Monoclinic Hf2WTiTe8 from first principles

Hf2WTiTe8 was built from Zr2WTiTe8 (C2/m; itself made from ZrTiTe4 by substitution) by replacing Zr by Hf.

We optimised the atoms and lattice with plane-wave r2SCAN+rVV10 in VASP, keeping the symmetry. We then ran the hybrid HSE06 (VASP) on the result. For comparison we relaxed it with rev-vdW-DF2 (VASP).

Computing times, on virtual CPUs of a shared Intel Xeon server
Method | k-points | One run
r2SCAN+rVV10 (VASP) | 5×5×5 | not given
rev-vdW-DF2 (VASP) | 5×5×5 | not given
HSE06 (VASP) | 6×6×6 | not given
PBEsol+DMFT (w2dynamics) | 6×6×6 | 23 min on 8 CPUs
One run is the wall time to compute the 12-atom cell from scratch, at fixed geometry with those k-points, plus any analysis of its bands, orbitals and charges, which differs between methods. HSE06 (VASP) takes its exact exchange from every second k-point along each axis. DMFT's k-points and times are for primitive cells, which can have fewer atoms, and one run covers its bands and all the iterations of its loop.

HSE06 tends to make a metal's bands too wide and its moments too large, so a GGA is often nearer to measurement. The density of states is a broadened average over interpolated bands, and can be 20% or more from the value at the Fermi level itself. The k-mesh alone can make changes of about 3% in the density of states, so its trend here is hardly resolved.

{"space_group": "C2/m (No. 12)", "abc_angstrom": [13.543, 7.623, 6.581], "angles": [90, 90.23, 90], "sites": [["Ti", "2b", 0, 0.5, 0], ["Hf", "4h", 0, 0.2452, 0.5], ["Te", "8j", 0.128, 0.2481, 0.1582], ["Te", "4i", 0.1331, 0, 0.6765], ["Te", "4i", 0.3694, 0, 0.3259], ["W", "2a", 0, 0, 0]]}

Property | Method and value
Formation energy (eV/atom) | r2SCAN+rVV10 gives −0.626, rev-vdW-DF2 gives −0.527
Volume per atom (Å³) | r2SCAN+rVV10 gives 28.31, rev-vdW-DF2 gives 27.44
Density of states within 0.4 eV of E_F (states/eV per atom) | r2SCAN+rVV10 gives 0.51, HSE06 gives 0.39, rev-vdW-DF2 gives 0.55

It has no band gap in r2SCAN+rVV10, and the states at the Fermi level are mainly W d and Te p. It has none in HSE06 either. Dynamical mean-field theory (PBEsol+DMFT in w2dynamics; U = 3.7 eV and J = 0.57 eV on Ti d; a static U of 2 eV on Te p) describes the paramagnet at 600 K. Such results depend on U and J, and some true Mott insulators stay metals. The paramagnet is a Fermi liquid. It has a mass enhancement of 1.0 and no large unscreened d moment.